Relaxed structures: TiTaWAl

Films of TiTaWAl with (110) faces were cut to different thicknesses. Each has the bulk's composition, and bare surfaces. The in-plane lattice was held at the bulk's, and all atoms relaxed.

TiTaWAl (F-43m), relaxed in r2SCAN:
{"group": "F-43m", "cell": {"a": 6.396}, "sites": [["Al", "4d", 0.25, 0.25, 0.75], ["Ta", "4b", 0, 0, 0.5], ["Ti", "4a", 0, 0, 0], ["W", "4c", 0.25, 0.25, 0.25]]}

TiTaWAl (F-43m), relaxed in PBEsol:
{"group": "F-43m", "cell": {"a": 6.359}, "sites": [["Al", "4d", 0.25, 0.25, 0.75], ["Ta", "4b", 0, 0, 0.5], ["Ti", "4a", 0, 0, 0], ["W", "4c", 0.25, 0.25, 0.25]]}

TiTaWAl (F-43m), relaxed in r2SCAN+SOC:
{"group": "F-43m", "cell": {"a": 6.396}, "sites": [["Al", "4d", 0.25, 0.25, 0.75], ["Ta", "4b", 0, 0, 0.5], ["Ti", "4a", 0, 0, 0], ["W", "4c", 0.25, 0.25, 0.25]]}

The (110) surface of TiTaWAl (F-43m), 4.5 Å film, relaxed in r2SCAN:
8
Lattice="6.3959 0 0 0 4.5226 0 0 0 15.2484" pbc="T T F"
Ti 3.34 2.261 6.353
Ta 6.252 2.261 6.39
Al 1.583 0 6.561
W 4.814 0 6.9
W 1.616 2.261 8.348
Al 4.781 2.261 8.688
Ti 0.142 0 8.895
Ta 3.054 0 8.859

The (110) surface of TiTaWAl (F-43m), 4.5 Å film, relaxed in PBEsol:
8
Lattice="6.3592 0 0 0 4.4966 0 0 0 15.2484" pbc="T T F"
Ti 3.317 2.248 6.38
Ta 6.222 2.248 6.412
Al 1.577 0 6.545
W 4.782 0 6.878
W 1.602 2.248 8.37
Al 4.757 2.248 8.703
Ta 3.042 0 8.836
Ti 0.137 0 8.868

The (110) surface of TiTaWAl (F-43m), 4.5 Å film, relaxed in r2SCAN+SOC:
8
Lattice="6.3955 0 0 0 4.5223 0 0 0 15.2484" pbc="T T F"
Ti 3.337 2.261 6.354
Ta 6.256 2.261 6.388
Al 1.582 0 6.564
W 4.814 0 6.894
W 1.617 2.261 8.354
Al 4.779 2.261 8.684
Ti 0.139 0 8.895
Ta 3.058 0 8.86

The (110) surface of TiTaWAl (F-43m), 6.7 Å film, relaxed in r2SCAN:
12
Lattice="6.3959 0 0 0 4.5226 0 0 0 17.4967" pbc="T T F"
Al 1.593 0 6.49
Ti 3.273 2.261 6.47
Ta 6.348 2.261 6.5
W 4.81 0 6.62
Ta 3.209 0 8.748
Ti 6.354 0 8.748
W 1.558 2.261 8.748
Al 4.799 2.261 8.748
W 4.81 0 10.877
Al 1.593 0 11.007
Ti 3.273 2.261 11.026
Ta 6.348 2.261 10.997

The (110) surface of TiTaWAl (F-43m), 6.7 Å film, relaxed in PBEsol:
12
Lattice="6.3592 0 0 0 4.4966 0 0 0 17.4967" pbc="T T F"
Al 1.586 0 6.49
Ti 3.27 2.248 6.479
Ta 6.299 2.248 6.507
W 4.781 0 6.641
Ta 3.177 0 8.748
Ti 6.33 0 8.748
W 1.542 2.248 8.748
Al 4.772 2.248 8.748
W 4.781 0 10.856
Al 1.586 0 11.007
Ti 3.27 2.248 11.018
Ta 6.299 2.248 10.989

The (110) surface of TiTaWAl (F-43m), 6.7 Å film, relaxed in r2SCAN+SOC:
12
Lattice="6.3955 0 0 0 4.5223 0 0 0 17.4967" pbc="T T F"
Al 1.591 0 6.494
Ti 3.272 2.261 6.467
Ta 6.349 2.261 6.499
W 4.81 0 6.618
Ta 3.209 0 8.748
Ti 6.354 0 8.748
W 1.561 2.261 8.748
Al 4.797 2.261 8.748
W 4.81 0 10.879
Al 1.591 0 11.003
Ti 3.272 2.261 11.03
Ta 6.349 2.261 10.998

The (110) surface of TiTaWAl (F-43m), 9.0 Å film, relaxed in r2SCAN:
16
Lattice="6.3959 0 0 0 4.5226 0 0 0 19.7451" pbc="T T F"
Al 1.593 0 6.474
Ti 3.298 2.261 6.463
Ta 6.32 2.261 6.501
W 4.814 0 6.632
Ta 3.199 0 8.73
Ti 6.382 0 8.729
W 1.583 2.261 8.707
Al 4.791 2.261 8.771
Al 1.594 0 10.974
W 4.781 0 11.038
Ta 0.001 2.261 11.015
Ti 3.184 2.261 11.016
W 1.616 2.261 13.113
Ta 3.122 0 13.244
Ti 0.1 0 13.282
Al 4.791 2.261 13.272

The (110) surface of TiTaWAl (F-43m), 9.0 Å film, relaxed in PBEsol:
16
Lattice="6.3592 0 0 0 4.4966 0 0 0 19.7451" pbc="T T F"
Al 1.586 0 6.478
Ti 3.289 2.248 6.483
Ta 6.277 2.248 6.523
W 4.786 0 6.658
Ta 3.173 0 8.735
Ti 6.351 0 8.734
W 1.571 2.248 8.714
Al 4.762 2.248 8.78
Al 1.583 0 10.966
W 4.751 0 11.031
Ti 3.172 2.248 11.011
Ta 6.353 2.248 11.01
W 1.607 2.248 13.087
Ta 3.098 0 13.222
Ti 0.109 0 13.262
Al 4.765 2.248 13.267

The (110) surface of TiTaWAl (F-43m), 9.0 Å film, relaxed in r2SCAN+SOC:
16
Lattice="6.3955 0 0 0 4.5223 0 0 0 19.7451" pbc="T T F"
Al 1.592 0 6.479
Ti 3.296 2.261 6.459
Ta 6.322 2.261 6.496
W 4.814 0 6.634
Ta 3.199 0 8.735
Ti 6.38 0 8.733
W 1.584 2.261 8.705
Al 4.791 2.261 8.766
Al 1.593 0 10.979
W 4.782 0 11.04
Ta 0.001 2.261 11.01
Ti 3.182 2.261 11.013
W 1.616 2.261 13.111
Ta 3.124 0 13.249
Ti 0.098 0 13.286
Al 4.789 2.261 13.266
